Relaxed structures: Zr2VCo2Cu

The Cu and Co atoms of Zr2VCo2Cu were arranged in different patterns on the sites that they share. All patterns used one cell of 12 atoms with 6 of these sites, and the atoms and the lattice relaxed.

Zr2VCo2Cu (C2/m), relaxed in r2SCAN+rVV10:
{"group": "C2/m", "cell": {"a": 8.152, "b": 5.067, "c": 5.048, "beta": 124.33}, "sites": [["Co", "4e", 0.25, 0.25, 0], ["Cu", "2c", 0, 0, 0.5], ["V", "2a", 0, 0, 0], ["Zr", "4i", 0.1182, 0.5, 0.3581]]}

Zr2VCo2Cu (P-1), relaxed in r2SCAN:
{"group": "P-1", "cell": {"a": 4.811, "b": 4.813, "c": 5.046, "alpha": 93.41, "beta": 118.17, "gamma": 116.25}, "sites": [["Co", "1c", 0, 0.5, 0], ["Co", "1d", 0.5, 0, 0], ["Cu", "1f", 0.5, 0, 0.5], ["V", "1a", 0, 0, 0], ["Zr", "2i", 0.2605, 0.3819, 0.6425]]}

Zr2VCo2Cu (P-1), relaxed in PBEsol:
{"group": "P-1", "cell": {"a": 4.791, "b": 4.794, "c": 5.002, "alpha": 93.02, "beta": 118.32, "gamma": 116.72}, "sites": [["Co", "1c", 0, 0.5, 0], ["Co", "1d", 0.5, 0, 0], ["Cu", "1f", 0.5, 0, 0.5], ["V", "1a", 0, 0, 0], ["Zr", "2i", 0.2591, 0.3806, 0.6397]]}

Zr2VCo2Cu (P-1), relaxed in r2SCAN+rVV10:
{"group": "P-1", "cell": {"a": 4.799, "b": 4.801, "c": 5.028, "alpha": 93.37, "beta": 118.21, "gamma": 116.3}, "sites": [["Co", "1c", 0, 0.5, 0], ["Co", "1d", 0.5, 0, 0], ["Cu", "1f", 0.5, 0, 0.5], ["V", "1a", 0, 0, 0], ["Zr", "2i", 0.2599, 0.3817, 0.6418]]}

Zr2VCo2Cu (P1), relaxed in PBEsol:
12
Lattice="-0.038 2.9418 -3.9405 5.0146 0.0072 0.0527 -0.0477 -5.7535 -3.8371" pbc="T T T"
Cu 1.184 -2.09 -5.831
Co 3.684 -2.094 -5.829
Zr -0.033 0.024 -4.354
Zr 2.494 -4.302 -4.253
V 2.509 -1.381 -3.833
Zr 2.463 1.479 -3.446
Zr 4.958 -2.815 -3.328
Co 2.499 -2.848 -1.882
Co 1.245 -0.706 -1.931
Co 3.725 -0.724 -1.884
Cu 4.989 1.482 -1.928
V 4.957 -0.033 -0.02

Zr2VCo2Cu (P1), relaxed in r2SCAN+rVV10:
12
Lattice="-0.0396 2.9667 -3.9353 5.0508 0.0055 0.053 -0.0464 -5.7931 -3.8253" pbc="T T T"
Cu 1.194 -2.102 -5.818
Co 3.712 -2.112 -5.812
Zr -0.034 0.024 -4.344
Zr 2.518 -4.334 -4.24
V 2.524 -1.391 -3.817
Zr 2.48 1.494 -3.449
Zr 4.989 -2.832 -3.318
Co 2.516 -2.87 -1.876
Co 1.254 -0.706 -1.928
Co 3.753 -0.726 -1.879
Cu 5.026 1.495 -1.926
V 4.996 -0.034 -0.025

Zr2VCo2Cu (P21/m), relaxed in PBEsol:
{"group": "P2_1/m", "cell": {"a": 4.806, "b": 5.032, "c": 7.053, "beta": 92.06}, "sites": [["Co", "2a", 0, 0, 0], ["Co", "2e", 0.2538, 0.75, 0.7523], ["Cu", "2d", 0.5, 0, 0.5], ["V", "2e", 0.2349, 0.25, 0.2368], ["Zr", "2e", 0.0051, 0.75, 0.3778], ["Zr", "2e", 0.4979, 0.75, 0.1172]]}

Zr2VCo2Cu (P21/m), relaxed in r2SCAN+rVV10:
{"group": "P2_1/m", "cell": {"a": 4.816, "b": 5.068, "c": 7.081, "beta": 92.59}, "sites": [["Co", "2a", 0, 0, 0], ["Co", "2e", 0.2527, 0.75, 0.7506], ["Cu", "2d", 0.5, 0, 0.5], ["V", "2e", 0.2321, 0.25, 0.2363], ["Zr", "2e", 0.0035, 0.75, 0.3776], ["Zr", "2e", 0.4963, 0.75, 0.1159]]}
